Relaxed structures: AuCu4Sn3

In AuCu4Sn3, one Au atom in 4 was replaced by Zn, Ag or Pt. All runs used one cell of 32 atoms, in which the atoms and the lattice relaxed.

AuCu4Sn3 (Pmm2), relaxed in r2SCAN:
{"group": "Pmm2", "cell": {"a": 4.212, "b": 4.989, "c": 6.866}, "sites": [["Au", "1d", 0.5, 0.5, 0.8466], ["Cu", "2g", 0, 0.2516, 0.9965], ["Cu", "2h", 0.5, 0.2503, 0.5039], ["Sn", "1a", 0, 0, 0.6583], ["Sn", "1b", 0, 0.5, 0.3431], ["Sn", "1c", 0.5, 0, 0.1512]]}

AuCu4Sn3 (Pmm2), relaxed in PBEsol:
{"group": "Pmm2", "cell": {"a": 4.184, "b": 4.951, "c": 6.829}, "sites": [["Au", "1d", 0.5, 0.5, 0.8461], ["Cu", "2g", 0, 0.2521, 0.9964], ["Cu", "2h", 0.5, 0.2504, 0.5041], ["Sn", "1a", 0, 0, 0.6597], ["Sn", "1b", 0, 0.5, 0.3422], ["Sn", "1c", 0.5, 0, 0.1509]]}

AuCu4Sn3 (Pmm2), relaxed in HSE06:
{"group": "Pmm2", "cell": {"a": 4.308, "b": 5.061, "c": 6.755}, "sites": [["Au", "1d", 0.5, 0.5, 0.8576], ["Cu", "2g", 0, 0.2513, 0.9957], ["Cu", "2h", 0.5, 0.2504, 0.5053], ["Sn", "1a", 0, 0, 0.6504], ["Sn", "1b", 0, 0.5, 0.3497], ["Sn", "1c", 0.5, 0, 0.1403]]}

Zn substituting for Au in AuCu4Sn3 (Pmm2), 1 in 4, relaxed in r2SCAN:
{"group": "Fmm2", "cell": {"a": 9.98, "b": 16.749, "c": 13.728}, "sites": [["Au", "4a", 0, 0, 0.4518], ["Au", "8c", 0, 0.2482, 0.952], ["Cu", "8d", 0.1236, 0, 0.1211], ["Cu", "8d", 0.1252, 0, 0.623], ["Cu", "16e", 0.1231, 0.1216, 0.8774], ["Cu", "16e", 0.1239, 0.1259, 0.3768], ["Cu", "16e", 0.125, 0.2494, 0.6234], ["Sn", "8b", 0.25, 0.25, 0.3], ["Sn", "8c", 0, 0.1244, 0.7049], ["Sn", "8c", 0, 0.1252, 0.2035], ["Sn", "8d", 0.2459, 0, 0.2978], ["Sn", "16e", 0.2493, 0.1252, 0.0448], ["Zn", "4a", 0, 0, 0.9542]]}

Zn substituting for Au in AuCu4Sn3 (Pmm2), 1 in 4, relaxed in PBEsol:
{"group": "Fmm2", "cell": {"a": 9.905, "b": 16.656, "c": 13.646}, "sites": [["Au", "4a", 0, 0, 0.452], ["Au", "8c", 0, 0.2482, 0.952], ["Cu", "8d", 0.1237, 0, 0.1202], ["Cu", "8d", 0.125, 0, 0.623], ["Cu", "16e", 0.123, 0.1215, 0.8777], ["Cu", "16e", 0.1237, 0.1258, 0.3767], ["Cu", "16e", 0.1248, 0.2496, 0.6235], ["Sn", "8b", 0.25, 0.25, 0.3005], ["Sn", "8c", 0, 0.1245, 0.7053], ["Sn", "8c", 0, 0.125, 0.2036], ["Sn", "8d", 0.2453, 0, 0.2976], ["Sn", "16e", 0.2495, 0.1255, 0.5444], ["Zn", "4a", 0, 0, 0.9539]]}

Zn substituting for Au in AuCu4Sn3 (Pmm2), 1 in 4, relaxed in HSE06:
{"group": "Fmm2", "cell": {"a": 10.11, "b": 17.111, "c": 13.554}, "sites": [["Au", "4a", 0, 0, 0.4472], ["Au", "8c", 0, 0.2475, 0.9473], ["Cu", "8d", 0.1238, 0, 0.1214], ["Cu", "8d", 0.1253, 0, 0.6221], ["Cu", "16e", 0.1237, 0.1216, 0.8771], ["Cu", "16e", 0.1239, 0.1261, 0.3774], ["Cu", "16e", 0.1248, 0.2495, 0.6229], ["Sn", "8b", 0.25, 0.25, 0.3045], ["Sn", "8c", 0, 0.1245, 0.7015], ["Sn", "8c", 0, 0.1252, 0.2009], ["Sn", "8d", 0.2447, 0, 0.302], ["Sn", "16e", 0.2494, 0.1255, 0.0485], ["Zn", "4a", 0, 0, 0.9494]]}

Ag substituting for Au in AuCu4Sn3 (Pmm2), 1 in 4, relaxed in r2SCAN:
{"group": "Fmm2", "cell": {"a": 9.98, "b": 16.839, "c": 13.754}, "sites": [["Ag", "4a", 0, 0, 0.954], ["Au", "4a", 0, 0, 0.4514], ["Au", "8c", 0, 0.2497, 0.9516], ["Cu", "8d", 0.1251, 0, 0.6229], ["Cu", "8d", 0.1252, 0, 0.128], ["Cu", "16e", 0.1241, 0.1262, 0.8754], ["Cu", "16e", 0.1243, 0.1254, 0.3771], ["Cu", "16e", 0.1251, 0.249, 0.6217], ["Sn", "8b", 0.25, 0.25, 0.2973], ["Sn", "8c", 0, 0.1245, 0.703], ["Sn", "8c", 0, 0.1261, 0.2039], ["Sn", "8d", 0.2479, 0, 0.8017], ["Sn", "16e", 0.2469, 0.124, 0.0452]]}

Ag substituting for Au in AuCu4Sn3 (Pmm2), 1 in 4, relaxed in PBEsol:
{"group": "Fmm2", "cell": {"a": 9.897, "b": 16.747, "c": 13.67}, "sites": [["Ag", "4a", 0, 0, 0.9537], ["Au", "4a", 0, 0, 0.4516], ["Au", "8c", 0, 0.2496, 0.9516], ["Cu", "8d", 0.1249, 0, 0.1271], ["Cu", "8d", 0.1251, 0, 0.6226], ["Cu", "16e", 0.1238, 0.1259, 0.8756], ["Cu", "16e", 0.124, 0.1254, 0.3773], ["Cu", "16e", 0.1249, 0.2491, 0.6218], ["Sn", "8b", 0.25, 0.25, 0.298], ["Sn", "8c", 0, 0.1245, 0.7032], ["Sn", "8c", 0, 0.126, 0.2043], ["Sn", "8d", 0.2486, 0, 0.8015], ["Sn", "16e", 0.2472, 0.1243, 0.0448]]}

Ag substituting for Au in AuCu4Sn3 (Pmm2), 1 in 4, relaxed in HSE06:
{"group": "Fmm2", "cell": {"a": 10.122, "b": 17.208, "c": 13.553}, "sites": [["Ag", "4a", 0, 0, 0.9512], ["Au", "4a", 0, 0, 0.446], ["Au", "8c", 0, 0.2491, 0.9456], ["Cu", "8d", 0.125, 0, 0.623], ["Cu", "8d", 0.1253, 0, 0.1303], ["Cu", "16e", 0.1244, 0.1259, 0.8751], ["Cu", "16e", 0.1244, 0.1259, 0.3778], ["Cu", "16e", 0.1251, 0.2488, 0.6195], ["Sn", "8b", 0.25, 0.25, 0.3007], ["Sn", "8c", 0, 0.1247, 0.6992], ["Sn", "8c", 0, 0.1268, 0.2012], ["Sn", "8d", 0.2489, 0, 0.8087], ["Sn", "16e", 0.2464, 0.1233, 0.0489]]}

Pt substituting for Au in AuCu4Sn3 (Pmm2), 1 in 4, relaxed in r2SCAN:
{"group": "Fmm2", "cell": {"a": 9.952, "b": 16.991, "c": 13.597}, "sites": [["Au", "4a", 0, 0, 0.4497], ["Au", "8c", 0, 0.2479, 0.4506], ["Cu", "8d", 0.1232, 0, 0.1173], ["Cu", "8d", 0.1254, 0, 0.6232], ["Cu", "16e", 0.1226, 0.1263, 0.8788], ["Cu", "16e", 0.1248, 0.1238, 0.3761], ["Cu", "16e", 0.125, 0.2495, 0.1234], ["Pt", "4a", 0, 0, 0.9423], ["Sn", "8b", 0.25, 0.25, 0.3022], ["Sn", "8c", 0, 0.1238, 0.2013], ["Sn", "8c", 0, 0.1255, 0.7018], ["Sn", "8d", 0.2394, 0, 0.8054], ["Sn", "16e", 0.2495, 0.1247, 0.0477]]}

Pt substituting for Au in AuCu4Sn3 (Pmm2), 1 in 4, relaxed in PBEsol:
{"group": "Fmm2", "cell": {"a": 9.881, "b": 16.801, "c": 13.577}, "sites": [["Au", "4a", 0, 0, 0.4504], ["Au", "8c", 0, 0.2498, 0.4515], ["Cu", "8d", 0.1234, 0, 0.1192], ["Cu", "8d", 0.1253, 0, 0.622], ["Cu", "16e", 0.1227, 0.1243, 0.8775], ["Cu", "16e", 0.1242, 0.1247, 0.3772], ["Cu", "16e", 0.125, 0.25, 0.1236], ["Pt", "4a", 0, 0, 0.9478], ["Sn", "8b", 0.25, 0.25, 0.302], ["Sn", "8c", 0, 0.1244, 0.2034], ["Sn", "8c", 0, 0.1249, 0.7025], ["Sn", "8d", 0.2455, 0, 0.8017], ["Sn", "16e", 0.2475, 0.1248, 0.046]]}
